Relaxed structures: GeSb2Se4

A uniaxial stress strained GeSb2Se4 along [0001]. Positive strain is tensile. Indices refer to the conventional cell of the ordered crystal (R-3m). The atoms and the rest of the lattice relaxed, so that the only stress is the imposed one.

GeSb2Se4 (R-3m), relaxed in r2SCAN+rVV10 (our DFT code):
{"group": "R-3m", "cell": {"a": 4.008, "c": 38.773}, "sites": [["Ge", "3a", 0, 0, 0], ["Sb", "6c", 0, 0, 0.4234], ["Se", "6c", 0, 0, 0.1299], ["Se", "6c", 0, 0, 0.2924]]}

GeSb2Se4 (R-3m), relaxed in rVV10 (our DFT code):
{"group": "R-3m", "cell": {"a": 4.106, "c": 38.738}, "sites": [["Ge", "3a", 0, 0, 0], ["Sb", "6c", 0, 0, 0.4255], ["Se", "6c", 0, 0, 0.1326], ["Se", "6c", 0, 0, 0.2913]]}

GeSb2Se4 (R-3m), -0.75% uniaxial strain along [0001], relaxed in r2SCAN+rVV10 (our DFT code):
{"group": "R-3m", "cell": {"a": 4.013, "c": 38.479}, "sites": [["Ge", "3a", 0, 0, 0], ["Sb", "6c", 0, 0, 0.4237], ["Se", "6c", 0, 0, 0.1305], ["Se", "6c", 0, 0, 0.2922]]}

GeSb2Se4 (R-3m), -0.75% uniaxial strain along [0001], relaxed in rVV10 (our DFT code):
{"group": "R-3m", "cell": {"a": 4.113, "c": 38.449}, "sites": [["Ge", "3a", 0, 0, 0], ["Sb", "6c", 0, 0, 0.4257], ["Se", "6c", 0, 0, 0.133], ["Se", "6c", 0, 0, 0.2912]]}

GeSb2Se4 (R-3m), -0.75% uniaxial strain along [0001], relaxed in LDA (CP2K):
{"group": "R-3m", "cell": {"a": 3.985, "c": 36.96}, "sites": [["Ge", "3a", 0, 0, 0], ["Sb", "6c", 0, 0, 0.4256], ["Se", "6c", 0, 0, 0.1345], ["Se", "6c", 0, 0, 0.2916]]}

GeSb2Se4 (R-3m), -1.5% uniaxial strain along [0001], relaxed in r2SCAN+rVV10 (our DFT code):
{"group": "R-3m", "cell": {"a": 4.019, "c": 38.189}, "sites": [["Ge", "3a", 0, 0, 0], ["Sb", "6c", 0, 0, 0.424], ["Se", "6c", 0, 0, 0.131], ["Se", "6c", 0, 0, 0.2921]]}

GeSb2Se4 (R-3m), -1.5% uniaxial strain along [0001], relaxed in rVV10 (our DFT code):
{"group": "R-3m", "cell": {"a": 4.12, "c": 38.159}, "sites": [["Ge", "3a", 0, 0, 0], ["Sb", "6c", 0, 0, 0.4259], ["Se", "6c", 0, 0, 0.1334], ["Se", "6c", 0, 0, 0.2911]]}

GeSb2Se4 (R-3m), -1.5% uniaxial strain along [0001], relaxed in LDA (CP2K):
{"group": "R-3m", "cell": {"a": 3.993, "c": 36.68}, "sites": [["Ge", "3a", 0, 0, 0], ["Sb", "6c", 0, 0, 0.4259], ["Se", "6c", 0, 0, 0.1349], ["Se", "6c", 0, 0, 0.2915]]}

GeSb2Se4 (R-3m), -2.25% uniaxial strain along [0001], relaxed in r2SCAN+rVV10 (our DFT code):
{"group": "R-3m", "cell": {"a": 4.026, "c": 37.898}, "sites": [["Ge", "3a", 0, 0, 0], ["Sb", "6c", 0, 0, 0.4243], ["Se", "6c", 0, 0, 0.1314], ["Se", "6c", 0, 0, 0.292]]}

GeSb2Se4 (R-3m), -2.25% uniaxial strain along [0001], relaxed in rVV10 (our DFT code):
{"group": "R-3m", "cell": {"a": 4.129, "c": 37.868}, "sites": [["Ge", "3a", 0, 0, 0], ["Sb", "6c", 0, 0, 0.4261], ["Se", "6c", 0, 0, 0.1338], ["Se", "6c", 0, 0, 0.291]]}

GeSb2Se4 (R-3m), -2.25% uniaxial strain along [0001], relaxed in LDA (CP2K):
{"group": "R-3m", "cell": {"a": 4.001, "c": 36.401}, "sites": [["Ge", "3a", 0, 0, 0], ["Sb", "6c", 0, 0, 0.4261], ["Se", "6c", 0, 0, 0.1353], ["Se", "6c", 0, 0, 0.2914]]}

GeSb2Se4 (R-3m), -2.25% uniaxial strain along [0001], other dimensions held, relaxed in r2SCAN+rVV10 (our DFT code):
{"group": "R-3m", "cell": {"a": 4.008, "c": 37.898}, "sites": [["Ge", "3a", 0, 0, 0], ["Sb", "6c", 0, 0, 0.4244], ["Se", "6c", 0, 0, 0.1317], ["Se", "6c", 0, 0, 0.2919]]}

GeSb2Se4 (R-3m), -2.25% uniaxial strain along [0001], other dimensions held, relaxed in rVV10 (our DFT code):
{"group": "R-3m", "cell": {"a": 4.106, "c": 37.868}, "sites": [["Ge", "3a", 0, 0, 0], ["Sb", "6c", 0, 0, 0.4262], ["Se", "6c", 0, 0, 0.1341], ["Se", "6c", 0, 0, 0.291]]}

GeSb2Se4 (R-3m), -2.25% uniaxial strain along [0001], other dimensions held, relaxed in LDA (CP2K):
{"group": "R-3m", "cell": {"a": 3.978, "c": 36.401}, "sites": [["Ge", "3a", 0, 0, 0], ["Sb", "6c", 0, 0, 0.4261], ["Se", "6c", 0, 0, 0.1355], ["Se", "6c", 0, 0, 0.2914]]}
